Crystal record: TaCu3Al2 (P63/mmc)

TaCu3Al2 was modelled from TiCu3Al2 (P63/mmc) by replacing Ti by Ta.

Structure relaxed by r2SCAN in our DFT code. Also run on that structure: the hybrid HSE12+SOC (our DFT code). Relaxed separately: the hybrid HSE06 (our DFT code) and PBEsol (our DFT code).

Computing times, on virtual CPUs of a shared AMD EPYC server
Method | k-points | One run
r2SCAN (our DFT code) | 9×9×3 | 47 s on 1 CPU
r2SCAN (VASP) | 9×9×3 | not given
PBEsol (our DFT code) | 9×9×3 | 20 s on 1 CPU
HSE12+SOC (our DFT code) | 9×9×3 | 4.1 min on 16 CPUs
HSE06 (our DFT code) | 9×9×3 | 92 s on 8 CPUs
One run is the wall time to compute the 12-atom cell from scratch, at fixed geometry with those k-points, plus any analysis of its bands, orbitals and charges, which differs between methods.

HSE06 tends to make a metal's bands too wide and its moments too large, so a GGA is often nearer to measurement. HSE12+SOC tends to make a metal's bands too wide and its moments too large, so a GGA is often nearer to measurement. HSE12 is a refit of the screened hybrid HSE06, with more exact exchange. The density of states is a broadened average over interpolated bands, and can be 20% or more from the value at the Fermi level itself.

Property | Method and value
Formation energy (eV/atom) | r2SCAN gives −0.170, HSE06 gives −0.150, PBEsol gives −0.163
Volume per atom (Å³) | r2SCAN gives 13.60, HSE06 gives 13.84, PBEsol gives 13.49
Bulk modulus (GPa) | PBEsol gives 158
Density of states within 0.4 eV of E_F (states/eV per atom) | r2SCAN gives 0.33, HSE06 gives 0.26, PBEsol gives 0.35, HSE12+SOC gives 0.23
Shear modulus (GPa) | PBEsol gives 65
Debye temperature from elasticity (K) | PBEsol gives 382
Highest phonon at Γ (cm⁻¹) | PBEsol gives 344

It has no band gap in r2SCAN. It has none in HSE12+SOC or HSE06 either.

At 0 K, PBEsol finds no imaginary vibration at the zone centre, though the machine-learned potential SevenNet-0 finds it unstable against strain.

The crystal is hexagonal (P63/mmc). Its primitive cell in extended XYZ format, in Å:
12
Lattice="4.1139 0 0 -2.0569 3.5627 0 0 0 11.1359" pbc="T T T"
Al 0 2.375 6.653
Al 2.057 1.188 4.483
Al 2.057 1.188 1.085
Al 0 2.375 10.051
Ta 0 0 2.784
Ta 0 0 8.352
Cu 0 0 0
Cu 0 0 5.568
Cu 0 2.375 1.534
Cu 2.057 1.188 9.602
Cu 2.057 1.188 7.102
Cu 0 2.375 4.034